Relaxed structures: ZrO2

The outermost plane of O on both faces of a (100) film of ZrO2 was replaced by S or Se. The film has 9 atoms in its cell. They relaxed, at the in-plane lattice that an earlier step gave it.

A (100) film of ZrO2, about 8 Å thick, relaxed in PBE (CP2K):
9
Lattice="-2.5294 -2.5193 0 2.5294 -2.5193 0 0 0 20.7035" pbc="T T F"
O 2.351 -2.52 6.686
Zr 1.087 -1.26 7.636
O -0.179 -2.52 8.575
O 2.35 -2.519 9.387
Zr 1.085 -3.778 10.352
O -0.179 -2.519 11.317
O 2.35 -2.518 12.129
Zr 1.086 -1.258 13.069
O -0.178 -2.519 14.018

A (100) film of ZrO2, about 8 Å thick, with S for the outermost O, relaxed in PBEsol (VASP):
9
Lattice="-2.5294 -2.5193 0 2.5294 -2.5193 0 0 0 20.144" pbc="T T F"
S 2.341 -2.531 5.878
Zr 1.088 -1.26 7.51
O -0.176 -2.519 8.471
O 2.353 -2.519 9.058
Zr 1.088 -3.778 10.072
O -0.176 -2.518 11.086
O 2.353 -2.518 11.673
Zr 1.088 -1.258 12.634
S -0.186 -2.509 14.267

A (100) film of ZrO2, about 8 Å thick, with S for the outermost O, relaxed in PBE (CP2K):
9
Lattice="-2.5294 -2.5193 0 2.5294 -2.5193 0 0 0 20.144" pbc="T T F"
S 2.348 -2.523 5.81
Zr 1.087 -1.26 7.448
O -0.178 -2.519 8.414
O 2.352 -2.519 9.059
Zr 1.087 -3.779 10.072
O -0.178 -2.519 11.085
O 2.352 -2.519 11.73
Zr 1.087 -1.259 12.696
S -0.182 -2.515 14.334

A (100) film of ZrO2, about 8 Å thick, with Se for the outermost O, relaxed in PBEsol (VASP):
9
Lattice="-2.5294 -2.5193 0 2.5294 -2.5193 0 0 0 20.144" pbc="T T F"
Se -1.164 -1.259 6.173
Zr -1.163 -3.779 7.57
O -2.427 -2.518 8.811
O 0.102 -2.518 8.811
Zr -1.162 -1.26 10.072
O -2.426 -2.519 11.334
O 0.103 -2.519 11.333
Zr -1.162 -3.779 12.575
Se -1.162 -1.26 13.97

A (100) film of ZrO2, about 8 Å thick, with Se for the outermost O, relaxed in PBE (CP2K):
9
Lattice="-2.5294 -2.5193 0 2.5294 -2.5193 0 0 0 20.144" pbc="T T F"
Se -1.161 -1.261 6.105
Zr -1.162 -3.781 7.535
O -2.428 -2.518 8.795
O 0.102 -2.519 8.795
Zr -1.163 -1.26 10.072
O -2.427 -2.519 11.349
O 0.102 -2.519 11.35
Zr -1.161 -3.778 12.61
Se -1.162 -1.258 14.038
